Monoclinic HfW2N3 from first principles

HfW2N3 was derived from HfNb2N3 (P2/m; itself made from NbN by substitution) by replacing Nb by W.

Method
VASP relaxed the cell in r2SCAN, with PBE PAW potentials (N, Hf_pv, W_sv), a 520 eV cutoff, Gaussian smearing of 0.1 eV. A copy was also relaxed with PBE (VASP) and the machine-learned potential PET-OMat-S.

Computing times, on virtual CPUs of a shared server
Method | k-points | One run
r2SCAN (VASP) | 6×10×4 | not given
r2SCAN (GPAW) | 6×10×4 | 13 min on 8 CPUs
PBE (VASP) | 6×10×4 | not given
SCAN (VASP) | 6×10×4 | not given
PET-OMat-S | n/a | under 1 s on 1 CPU
One run is the wall time to compute the 12-atom cell from scratch, at fixed geometry with those k-points, plus any analysis of its bands, orbitals and charges, which differs between methods.

A machine-learned potential finds that this structure, once disturbed, distorts and gains at least 181 meV per atom. The density of states is a broadened average over interpolated bands, and can be 20% or more from the value at the Fermi level itself.

Structure
The crystal is monoclinic (P2/m). Its primitive cell in extended XYZ format, in Å:
12
Lattice="5.1132 0 -0.0547 0 2.9705 0 -0.0732 0 8.3926" pbc="T T T"
N 4.253 0 6.932
N 0.787 0 1.406
N 2.52 0 4.169
N 1.567 1.485 7.003
N 3.473 1.485 1.335
N -0.037 1.485 4.196
W 2.557 0 -0.027
W 4.143 0 2.794
W 0.896 0 5.544
W 0 1.485 0
Hf 1.708 1.485 2.762
Hf 3.332 1.485 5.576

Stability
At 0 K, PET-OMat-S finds it unstable, with imaginary vibration at the zone centre (down to 234i cm⁻¹).

Properties
Formation energy (eV/atom): r2SCAN gives −0.521, PBE gives −0.414, PET-OMat-S gives −0.478
Volume per atom (Å³): r2SCAN gives 10.62, PBE gives 10.74, PET-OMat-S gives 10.74
Bulk modulus (GPa): PET-OMat-S gives 276
Density of states within 0.4 eV of E_F (states/eV per atom): r2SCAN gives 0.50, PBE gives 0.53

It has no band gap in r2SCAN, and the states at the Fermi level are mainly W d. In GPAW, r2SCAN gives a formation energy of −0.474 eV/atom.